Relaxed structures: YNbPd

Films of YNbPd with (110) faces were cut to different thicknesses. Each has the bulk's composition, and bare surfaces. The in-plane lattice was held at the bulk's, and all atoms relaxed.

The (110) surface of YNbPd (I4mm), 4.6 Å film, relaxed in PBEsol (VASP):
6
Lattice="6.1929 -0.0004 0 -1.6827 4.2442 0 0 0 15.2825" pbc="T T F"
Y 1.556 0.617 6.109
Pd -0.615 2.212 6.779
Nb 2.728 3.537 7.089
Nb 3.569 1.415 8.193
Pd 0.226 0.09 8.503
Y 0.715 2.739 9.174

The (110) surface of YNbPd (I4mm), 6.8 Å film, relaxed in PBEsol (VASP):
9
Lattice="6.1929 -0.0004 0 -1.6827 4.2442 0 0 0 17.5651" pbc="T T F"
Y 1.68 0.666 6.222
Pd 5.076 2.012 6.526
Nb 3.04 3.661 7.193
Pd 0.406 0.161 8.783
Nb 3.527 1.398 8.783
Y 0.709 2.737 8.783
Nb 3.04 3.661 10.372
Pd 5.076 2.012 11.039
Y 1.68 0.666 11.343

The (110) surface of YNbPd (I4mm), 9.1 Å film, relaxed in PBEsol (VASP):
12
Lattice="6.1929 -0.0004 0 -1.6827 4.2442 0 0 0 19.8476" pbc="T T F"
Y 2.158 0.856 6.028
Pd 4.787 1.898 6.251
Nb 3.21 3.728 7.32
Y 0.536 2.668 8.239
Nb 3.476 1.378 9.03
Pd 0.205 0.081 9.165
Pd -0.637 2.203 10.683
Nb 2.635 3.5 10.818
Y 1.377 0.546 11.609
Nb 4.052 1.606 12.528
Pd 3.946 4.02 13.597
Y 1.317 2.978 13.82

The (110) surface of YNbPd (I4mm), 11.4 Å film, relaxed in PBEsol (VASP):
15
Lattice="6.1929 -0.0004 0 -1.6827 4.2442 0 0 0 22.1302" pbc="T T F"
Y 1.859 0.737 6.156
Pd 5.031 1.995 6.299
Nb 3.241 3.741 6.953
Y 0.71 2.737 8.552
Nb 3.701 1.467 8.757
Pd 4.401 4.2 9.171
Y 1.776 0.704 11.065
Pd 5.189 2.057 11.065
Nb 2.776 3.556 11.065
Pd 4.401 4.2 12.959
Nb 3.701 1.467 13.373
Y 0.71 2.737 13.578
Nb 3.241 3.741 15.177
Pd 5.031 1.995 15.831
Y 1.859 0.737 15.974
